Crystal record: C7H6As2 (P21)

This crystal was derived from C7H6N2 (P21) by replacing N by P, then replacing P by As.

Structure relaxed by HSE06+D3 in the program VASP. Also run on that structure: G0W0@PBEsol (VASP).

Computing times, on virtual CPUs of a shared AMD EPYC server
Method | k-points | One run
HSE06+D3 (VASP) | 2×3×2 | not given
r2SCAN+D3(BJ) (our DFT code) | 3×4×3 | 1.7 min on 1 CPU
MS0 (VASP) | 3×4×3 | not given
r2SCAN+rVV10 (VASP) | 3×4×3 | not given
DSH (VASP) | 2×2×2 | not given
G0W0@PBEsol (VASP) | 2×2×2 | not given
One run is the wall time to compute the 30-atom cell from scratch, at fixed geometry with those k-points, plus any analysis of its bands, orbitals and charges, which differs between methods. One run of DSH (VASP) leaves out the run for its permittivity. Semilocal runs correct the energies, forces and stresses of HSE06+D3 (VASP) for a coarse k-mesh, and a single run's time leaves them out.

The G0W0@PBEsol gap is rough, as its basis and k-mesh aren't fully converged. HSE06+D3 (VASP): In tests on layered crystals, this functional mostly had a layer's own lattice within 1%, but put the layers 2 to 3% too far apart. The HSE06+D3 k-mesh is coarse, which can put its gap about 0.05 eV off.

Monoclinic, P21 (No. 4), with a = 8.074 Å, b = 6.074 Å, c = 8.513 Å, β = 113.3°
H 2a (0.944, 0.037, 0.212), 2a (0.618, 0.086, 0.519), 2a (0.443, 0.482, 0.779), 2a (0.590, 0.719, 0.015), 2a (0.746, 0.364, 0.115), 2a (0.134, 0.767, 0.579)
C 2a (0.314, 0.430, 0.435), 2a (0.375, 0.325, 0.735), 2a (0.357, 0.177, 0.851), 2a (0.731, 0.478, 0.206), 2a (0.798, 0.424, 0.378), 2a (0.218, 0.072, 0.504), 2a (0.305, 0.276, 0.560)
As 2a (0.145, 0.008, 0.263), 2a (0.212, 0.381, 0.208)

Property | HSE06+D3 | G0W0@PBEsol
Band gap (eV) | 2.55 | 3.43
Volume per atom (Å³) | 12.78 | n/a
Harmonic-mean electron mass (m_e) | 1.437 | n/a

In HSE06+D3 the gap is indirect; the conduction edge is mainly C p and As p. rVV10 in our DFT code disagrees on the band gap, giving 1.47 eV. TASK in the program GPAW has no result, as it didn't converge within the allowed steps. The machine-learned potential MACE-MPA-0+D3(BJ) has no result, as it relaxes the crystal to another structure.

At 0 K, rVV10 in our DFT code finds no imaginary vibration at the zone centre. In r2SCAN+D3(BJ) it is unstable against its elements.